Monoclinic Pd8AgGa2 from first principles

The starting structure is a calculated one from the Alexandria database (agm003519165).

Method
We optimised the atoms and lattice with plane-wave r2SCAN in our DFT code, keeping the symmetry. We then ran the hybrid HSE06 (our DFT code) on the result. For comparison we relaxed it with PBEsol (our DFT code) and the machine-learned potential PET-OMAD-S.

Computing times, on virtual CPUs of a shared AMD EPYC server
Method | k-points | One run
r2SCAN (our DFT code) | 8×8×5 | 2.5 min on 1 CPU
r2SCAN (VASP) | 8×8×5 | not given
PBEsol (our DFT code) | 8×8×5 | 1.7 min on 1 CPU
r2SCAN+SOC (our DFT code) | 8×8×5 | 2 min on 4 CPUs
r2SCAN-L (VASP) | 8×8×5 | not given
HSE06 (our DFT code) | 8×8×5 | 93 s on 12 CPUs
PET-OMAD-S | n/a | under 1 s on 1 CPU
One run is the wall time to compute the 11-atom cell from scratch, at fixed geometry with those k-points, plus any analysis of its bands, orbitals and charges, which differs between methods.

HSE06 tends to make a metal's bands too wide and its moments too large, so a GGA is often nearer to measurement. The density of states is a broadened average over interpolated bands, and can be 20% or more from the value at the Fermi level itself.

Structure
{"space_group": "C2/m (No. 12)", "abc_angstrom": [13.742, 4.027, 6.332], "angles": [90, 109.87, 90], "sites": [["Ga", "4i", 0.2818, 0, 0.3393], ["Pd", "4i", 0.1042, 0, 0.4716], ["Pd", "4i", 0.8202, 0, 0.0732], ["Pd", "4i", 0.6539, 0, 0.2218], ["Pd", "4i", 0.4571, 0, 0.2729], ["Ag", "2a", 0, 0, 0]]}

Properties
Property | Method and value
Formation energy (eV/atom) | r2SCAN gives −0.373, PBEsol gives −0.365, PET-OMAD-S gives −0.362
Volume per atom (Å³) | r2SCAN gives 14.98, PBEsol gives 14.62, PET-OMAD-S gives 14.62
Bulk modulus (GPa) | PBEsol gives 177, PET-OMAD-S gives 166
Density of states within 0.4 eV of E_F (states/eV per atom) | r2SCAN gives 0.51, HSE06 gives 0.32, PBEsol gives 0.59
Shear modulus (GPa) | PBEsol gives 50, PET-OMAD-S gives 45
Debye temperature from elasticity (K) | PBEsol gives 287, PET-OMAD-S gives 274

It has no band gap in r2SCAN, and the states at the Fermi level are mainly Pd d. It has none in HSE06 either.

Stability
At 0 K, PBEsol finds no imaginary vibration at the zone centre.